Relaxed structures: CaPd2Ag4

One point defect at a time was put into CaPd2Ag4: Pd vacancy; Ag-on-Pd antisite; Ag interstitial. The perfect cell has 28 atoms. Its lattice was held, and the atoms relaxed.

CaPd2Ag4 (I4/mmm), relaxed in optPBE-vdW (VASP):
{"group": "I4/mmm", "cell": {"a": 7.007, "c": 5.48}, "sites": [["Ag", "8h", 0.1991, 0.1991, 0.5], ["Ca", "2a", 0, 0, 0], ["Pd", "4d", 0, 0.5, 0.25]]}

A neutral Pd vacancy in CaPd2Ag4 (I4/mmm), 28-atom cell, relaxed in r2SCAN (our DFT code):
{"group": "I-42m", "cell": {"a": 9.782, "c": 10.825}, "sites": [["Ag", "16j", 0.0506, 0.248, 0.1231], ["Ag", "16j", 0.052, 0.2504, 0.626], ["Ca", "8i", 0.2471, 0.2471, 0.3731], ["Pd", "2b", 0, 0, 0.5], ["Pd", "4c", 0, 0.5, 0], ["Pd", "4d", 0, 0.5, 0.25], ["Pd", "4e", 0, 0, 0.2442]]}

A neutral Pd vacancy in CaPd2Ag4 (I4/mmm), 28-atom cell, relaxed in PBEsol (our DFT code):
{"group": "I-42m", "cell": {"a": 9.689, "c": 10.709}, "sites": [["Ag", "16j", 0.0504, 0.2481, 0.1232], ["Ag", "16j", 0.0517, 0.2503, 0.626], ["Ca", "8i", 0.2473, 0.2473, 0.3731], ["Pd", "2b", 0, 0, 0.5], ["Pd", "4c", 0, 0.5, 0], ["Pd", "4d", 0, 0.5, 0.25], ["Pd", "4e", 0, 0, 0.2441]]}

A neutral Pd vacancy in CaPd2Ag4 (I4/mmm), 28-atom cell, relaxed in optPBE-vdW (VASP):
{"group": "I-42m", "cell": {"a": 9.909, "c": 10.96}, "sites": [["Ag", "16j", 0.0501, 0.2477, 0.123], ["Ag", "16j", 0.0521, 0.2505, 0.6259], ["Ca", "8i", 0.2467, 0.2467, 0.3728], ["Pd", "2b", 0, 0, 0.5], ["Pd", "4c", 0, 0.5, 0], ["Pd", "4d", 0, 0.5, 0.25], ["Pd", "4e", 0, 0, 0.2443]]}

A neutral Ag-on-Pd antisite in CaPd2Ag4 (I4/mmm), 28-atom cell, relaxed in r2SCAN (our DFT code):
{"group": "I-42m", "cell": {"a": 9.782, "c": 10.825}, "sites": [["Ag", "2a", 0, 0, 0], ["Ag", "16j", 0.0506, 0.2496, 0.6247], ["Ag", "16j", 0.0522, 0.2518, 0.1262], ["Ca", "8i", 0.2497, 0.2497, 0.3746], ["Pd", "2b", 0, 0, 0.5], ["Pd", "4c", 0, 0.5, 0], ["Pd", "4d", 0, 0.5, 0.25], ["Pd", "4e", 0, 0, 0.2502]]}

A neutral Ag-on-Pd antisite in CaPd2Ag4 (I4/mmm), 28-atom cell, relaxed in PBEsol (our DFT code):
{"group": "I-42m", "cell": {"a": 9.689, "c": 10.709}, "sites": [["Ag", "2a", 0, 0, 0], ["Ag", "16j", 0.0504, 0.2496, 0.6247], ["Ag", "16j", 0.0519, 0.2516, 0.1261], ["Ca", "8i", 0.2498, 0.2498, 0.3746], ["Pd", "2b", 0, 0, 0.5], ["Pd", "4c", 0, 0.5, 0], ["Pd", "4d", 0, 0.5, 0.25], ["Pd", "4e", 0, 0, 0.2504]]}

A neutral Ag-on-Pd antisite in CaPd2Ag4 (I4/mmm), 28-atom cell, relaxed in optPBE-vdW (VASP):
{"group": "I-42m", "cell": {"a": 9.909, "c": 10.96}, "sites": [["Ag", "2a", 0, 0, 0], ["Ag", "16j", 0.0505, 0.2496, 0.6247], ["Ag", "16j", 0.052, 0.2518, 0.1262], ["Ca", "8i", 0.2497, 0.2497, 0.3746], ["Pd", "2b", 0, 0, 0.5], ["Pd", "4c", 0, 0.5, 0], ["Pd", "4d", 0, 0.5, 0.25], ["Pd", "4e", 0, 0, 0.2502]]}

A neutral Ag interstitial in CaPd2Ag4 (I4/mmm), 28-atom cell, relaxed in r2SCAN (our DFT code):
{"group": "I4mm", "cell": {"a": 9.782, "c": 10.825}, "sites": [["Ag", "2a", 0, 0, 0.3708], ["Ag", "8d", 0, 0.2107, 0.7666], ["Ag", "8d", 0, 0.2111, 0.2239], ["Ag", "8d", 0, 0.2777, 0.4885], ["Ag", "8d", 0, 0.3238, 0.9963], ["Ca", "2a", 0, 0, 0.6003], ["Ca", "2a", 0, 0, 0.9944], ["Ca", "4b", 0, 0.5, 0.2413], ["Pd", "8c", 0.2419, 0.2419, 0.6204], ["Pd", "8c", 0.2467, 0.2467, 0.3698]]}

A neutral Ag interstitial in CaPd2Ag4 (I4/mmm), 28-atom cell, relaxed in PBEsol (our DFT code):
{"group": "I4mm", "cell": {"a": 9.689, "c": 10.709}, "sites": [["Ag", "2a", 0, 0, 0.3723], ["Ag", "8d", 0, 0.2111, 0.7656], ["Ag", "8d", 0, 0.2113, 0.2246], ["Ag", "8d", 0, 0.2769, 0.489], ["Ag", "8d", 0, 0.324, 0.9961], ["Ca", "2a", 0, 0, 0.6009], ["Ca", "2a", 0, 0, 0.9947], ["Ca", "4b", 0, 0.5, 0.2417], ["Pd", "8c", 0.2428, 0.2428, 0.6199], ["Pd", "8c", 0.2465, 0.2465, 0.3695]]}

A neutral Ag interstitial in CaPd2Ag4 (I4/mmm), 28-atom cell, relaxed in optPBE-vdW (VASP):
{"group": "I4mm", "cell": {"a": 9.909, "c": 10.96}, "sites": [["Ag", "2a", 0, 0, 0.3702], ["Ag", "8d", 0, 0.2109, 0.7674], ["Ag", "8d", 0, 0.2112, 0.2231], ["Ag", "8d", 0, 0.2766, 0.4882], ["Ag", "8d", 0, 0.3251, 0.9964], ["Ca", "2a", 0, 0, 0.601], ["Ca", "2a", 0, 0, 0.9945], ["Ca", "4b", 0, 0.5, 0.2415], ["Pd", "8c", 0.2416, 0.2416, 0.6204], ["Pd", "8c", 0.2467, 0.2467, 0.3698]]}
